Computed properties of V2Ru (P-3m1)

This crystal was built from Ta2Ru (P-3m1) by replacing Ta by V.

The geometry is from r2SCAN (our DFT code, 500 eV cutoff) under symmetry constraints. Values from PBEsol (our DFT code) follow a separate relaxation.

Computing times, on virtual CPUs of a shared AMD EPYC server
Method | k-points | One run
r2SCAN (our DFT code) | 9×9×7 | 29 s on 1 CPU
PBEsol (our DFT code) | 9×9×7 | 20 s on 1 CPU
MS-B86bl (VASP) | 9×9×7 | not given
SCAN (VASP) | 9×9×7 | not given
HSE06 (our DFT code) | 7×7×6 | 54 s on 2 CPUs
One run is the wall time to compute the 6-atom cell from scratch, at fixed geometry with those k-points, plus any analysis of its bands, orbitals and charges, which differs between methods.

The plasma energy is the unscreened one, from the bands' slopes on the Fermi surface, which was sampled on a fine grid of its own, and not on the k-mesh. It is not the plasmon's energy, which is shifted by transitions between bands. Among metals that have been measured, Drude fits to optical data mostly come within 10% of such values for simple and noble metals. They are up to about 40% lower for transition metals and their compounds, and lower still for strongly correlated ones. The mean over directions is a root mean square. The resistivity is only the part that phonons cause in a perfect, ordered crystal, by the Boltzmann equation with harmonic phonons and no thermal expansion. In tests, half of 74 compounds measured 1.1 to 2 times r2SCAN's value, or 1.2 to 2.1 times PBEsol's, in part from their defects. A quarter measured more, carbides often several times as much, and a few about a third less than was computed. The mean over directions is the inverse of the mean conductivity, and is near a polycrystal's value.

data_V2Ru
_symmetry_space_group_name_H-M 'P-3m1'
_symmetry_Int_Tables_number 164
_cell_length_a 4.209
_cell_length_b 4.209
_cell_length_c 5.159
_cell_angle_alpha 90
_cell_angle_beta 90
_cell_angle_gamma 120
loop_
_atom_site_label
_atom_site_fract_x
_atom_site_fract_y
_atom_site_fract_z
Ru1 0.6667 0.3333 0.3334
V1 0 0 0
V2 0 0 0.5
V3 0.3333 0.6667 0.1604

Formation energy (eV/atom): r2SCAN gives −0.370, PBEsol gives −0.312
Volume per atom (Å³): r2SCAN gives 13.19, PBEsol gives 12.96
Resistivity from phonons at 300 K (mean over directions), in μΩ cm: r2SCAN gives 12.9, PBEsol gives 12.5
Drude plasma energy (mean over directions), in eV: r2SCAN gives 4.66, PBEsol gives 4.88

It has no band gap in r2SCAN, and the states at the Fermi level are mainly V d. It has none in HSE06 either.

At 0 K, r2SCAN finds no imaginary vibration in a supercell of 108 atoms.